Relaxed structures: TaNbN2

In TaNbN2, every N atom was replaced by C or P. Each began in the structure of TaNbN2, and the atoms and the lattice relaxed within its symmetry.

TaNbC2 (P-6m2), relaxed in PBE (VASP):
{"group": "P-6m2", "cell": {"a": 3.722, "c": 4.408}, "sites": [["C", "1a", 0, 0, 0], ["C", "1d", "1/3", "2/3", 0.5], ["Nb", "1b", 0, 0, 0.5], ["Ta", "1c", "1/3", "2/3", 0]]}

TaNbP2 (P3m1), unstable to distortion according to a learned potential, relaxed in PBE (VASP):
{"group": "P3m1", "cell": {"a": 3.425, "c": 7.7}, "sites": [["Nb", "1b", "1/3", "2/3", 0.0355], ["P", "1b", "1/3", "2/3", 0.35], ["P", "1c", "2/3", "1/3", 0.849], ["Ta", "1c", "2/3", "1/3", 0.5354]]}

TaNbC2 (P3m1), held on the lattice of TaNbN2, relaxed in PBE (VASP):
{"group": "P3m1", "cell": {"a": 3.17, "c": 6.062}, "sites": [["C", "1b", "1/3", "2/3", 0.3667], ["C", "1c", "2/3", "1/3", 0.8651], ["Nb", "1b", "1/3", "2/3", 0.0195], ["Ta", "1c", "2/3", "1/3", 0.5187]]}
